Relaxed structures: Ag2ZnSnS4

Biaxial strain was applied to Ag2ZnSnS4 in the (100) plane. Positive strain is tensile. Indices refer to the conventional cell of the ordered crystal (I-42m). On the tetragonal axes of the simpler crystal in which Zn and Sn aren't told apart, (100) is of the type {110}. The atoms and the rest of the lattice relaxed, so that the only stress is the imposed one.

Ag2ZnSnS4 (I-42m), +0.8% biaxial strain in the (100) plane, relaxed in PBEsol (VASP):
{"group": "I222", "cell": {"a": 5.406, "b": 5.517, "c": 11.976}, "sites": [["Ag", "4j", 0, 0.5, 0.2503], ["S", "8k", 0.2425, 0.2432, 0.8825], ["Sn", "2c", 0, 0, 0.5], ["Zn", "2a", 0, 0, 0]]}

Ag2ZnSnS4 (I-42m), +1.6% biaxial strain in the (100) plane, relaxed in PBEsol (VASP):
{"group": "I222", "cell": {"a": 5.338, "b": 5.561, "c": 12.071}, "sites": [["Ag", "4j", 0, 0.5, 0.2505], ["S", "8k", 0.2422, 0.2435, 0.8827], ["Sn", "2c", 0, 0, 0.5], ["Zn", "2a", 0, 0, 0]]}

Ag2ZnSnS4 (I-42m), +2.4% biaxial strain in the (100) plane, relaxed in PBEsol (VASP):
{"group": "I222", "cell": {"a": 5.269, "b": 5.605, "c": 12.166}, "sites": [["Ag", "4j", 0, 0.5, 0.2507], ["S", "8k", 0.2418, 0.2438, 0.8829], ["Sn", "2c", 0, 0, 0.5], ["Zn", "2a", 0, 0, 0]]}

Ag2ZnSnS4 (I-42m), +2.4% biaxial strain in the (100) plane, other dimensions held, relaxed in PBEsol (VASP):
{"group": "I222", "cell": {"a": 5.473, "b": 5.605, "c": 12.166}, "sites": [["Ag", "4j", 0, 0.5, 0.2503], ["S", "8k", 0.2437, 0.2444, 0.8833], ["Sn", "2c", 0, 0, 0.5], ["Zn", "2a", 0, 0, 0]]}
